Crystal record: W4Fe (I4/m)

This crystal was derived from Cr4Fe (I4/m) by replacing Cr by W.

r2SCAN: meta-GGA DFT (VASP), gave the structure
PBEsol: plane-wave DFT (Quantum ESPRESSO), relaxed for itself
MACE-MPA-0: machine-learned potential, relaxed for itself

Computing times, on virtual CPUs of a shared Intel Xeon server
Method | k-points | One run
r2SCAN (VASP) | 14×14×14 | not given
r2SCAN (GPAW) | 14×14×14 | 13 min on 8 CPUs
PBEsol (Quantum ESPRESSO) | 14×14×14 | not given
r2SCAN+SOC (VASP) | 14×14×14 | not given
r2SCAN+rVV10 (VASP) | 14×14×14 | not given
MACE-MPA-0 | n/a | 1.5 s on 1 CPU
PBEsol+DMFT (w2dynamics) | 12×12×12 | not given
One run is the wall time to compute the 5-atom cell from scratch, at fixed geometry with those k-points, plus any analysis of its bands, orbitals and charges, which differs between methods. DMFT's k-points and times are for primitive cells, which can have fewer atoms, and one run covers its bands and all the iterations of its loop.

r2SCAN tends to overstate a metal's moments. The density of states is a broadened average over interpolated bands, and can be 20% or more from the value at the Fermi level itself. The spins were started parallel, and another order may lie lower.

{"space_group": "I4/m (No. 87)", "abc_angstrom": [6.952, 6.952, 3.151], "angles": [90, 90, 90], "sites": [["W", "8h", 0.2032, 0.3997, 0], ["Fe", "2a", 0, 0, 0]]}

Property | Method and value
Formation energy (eV/atom) | r2SCAN gives 0.161, PBEsol gives 0.143, MACE-MPA-0 gives 0.120
Spin moment per atom (μB) | r2SCAN gives 0.48, PBEsol gives 0.44
Volume per atom (Å³) | r2SCAN gives 15.23, PBEsol gives 14.86, MACE-MPA-0 gives 15.21
Bulk modulus (GPa) | MACE-MPA-0 gives 284
Density of states at E_F (states/eV per atom) | r2SCAN gives 0.54, PBEsol gives 0.68

It has no band gap in r2SCAN, and the states at the Fermi level are mainly W d and Fe d. r2SCAN-L in the program VASP has no result, as it failed a test of convergence. Dynamical mean-field theory (PBEsol+DMFT in w2dynamics; U = 6.6 eV and J = 0.82 eV on Fe d) describes the paramagnet at 600 K. Such results depend on U and J. The paramagnet is a bad metal, in which d electrons of Fe scatter too strongly to form quasiparticles, so it has no mass enhancement. It has unscreened d moments of up to 1.7 μB.

At 0 K, MACE-MPA-0 finds no imaginary vibration in a supercell of 40 atoms. In r2SCAN it is unstable against its elements.